Relaxed structures: Al3PAs2

One point defect at a time was put into Al3PAs2: P vacancy (site 1 of 2); O interstitial. The perfect cell has 36 atoms. Its lattice was held, and the atoms relaxed.

Al3PAs2 (P3m1), relaxed in LDA (VASP):
{"group": "P3m1", "cell": {"a": 3.944, "c": 19.324}, "sites": [["Al", "1a", 0, 0, 0.5063], ["Al", "1a", 0, 0, 0.9968], ["Al", "1b", "1/3", "2/3", 0.1666], ["Al", "1b", "1/3", "2/3", 0.6666], ["Al", "1c", "2/3", "1/3", 0.3364], ["Al", "1c", "2/3", "1/3", 0.827], ["As", "1a", 0, 0, 0.3799], ["As", "1a", 0, 0, 0.8706], ["As", "1b", "1/3", "2/3", 0.0403], ["As", "1c", "2/3", "1/3", 0.2101], ["P", "1b", "1/3", "2/3", 0.5445], ["P", "1c", "2/3", "1/3", 0.7049]]}

A neutral P vacancy (site 1 of 2) in Al3PAs2 (P3m1), 36-atom cell, spin-polarized, relaxed in LDA (VASP):
{"group": "P31m", "cell": {"a": 6.83, "c": 19.324}, "sites": [["Al", "1a", 0, 0, 0.3538], ["Al", "1a", 0, 0, 0.8318], ["Al", "2b", "1/3", "2/3", 0.3338], ["Al", "2b", "1/3", "2/3", 0.8324], ["Al", "3c", 0, 0.3211, 0.4867], ["Al", "3c", 0, 0.3339, 0.0047], ["Al", "3c", 0, 0.6648, 0.6596], ["Al", "3c", 0, 0.6723, 0.1773], ["As", "1a", 0, 0, 0.9598], ["As", "2b", "1/3", "2/3", 0.9597], ["As", "3c", 0, 0.3285, 0.6144], ["As", "3c", 0, 0.3369, 0.1322], ["As", "3c", 0, 0.6656, 0.7872], ["P", "2b", "1/3", "2/3", 0.455], ["P", "3c", 0, 0.6752, 0.3004]]}

A neutral O interstitial in Al3PAs2 (P3m1), 36-atom cell, relaxed in LDA (VASP):
37
Lattice="5.9153 3.4152 0 0 -6.8305 0 0 0 -19.3235" pbc="T T T"
As 0.038 -4.597 -18.57
As 2.012 -1.169 -18.554
As 3.979 2.246 -18.554
Al 0.038 -4.661 -16.137
Al 2.018 -1.209 -16.113
Al 3.974 2.206 -16.113
As 0.038 -2.386 -15.35
As 3.978 -2.353 -15.261
As 2.013 1.062 -15.261
Al 0.038 -2.482 -12.932
Al 3.97 -2.426 -12.813
Al 2.021 0.99 -12.813
As 0.038 -0.232 -12.144
As 1.991 -3.554 -11.973
As 4 -0.139 -11.973
Al 0.038 -0.254 -9.734
O 0.038 -5.382 -9.612
Al 2.08 -3.197 -9.549
Al 3.911 0.218 -9.549
P 3.929 -4.424 -8.78
P 2.062 -1.009 -8.78
P 0.038 -4.058 -8.714
Al 0.038 -4.465 -6.387
Al 3.977 -4.483 -6.431
Al 2.014 -1.068 -6.431
P 2.01 -5.629 -5.695
P 0.038 -2.188 -5.691
P 3.982 -2.213 -5.695
Al 2.01 -5.666 -3.338
Al 3.981 -2.25 -3.338
Al 0.038 -2.243 -3.335
As 0.038 -6.806 -2.503
As 2.008 -3.391 -2.504
As 3.983 0.024 -2.504
Al 2.009 -3.442 -0.065
Al 0.038 -0.036 -0.07
Al 3.982 -0.027 -0.065
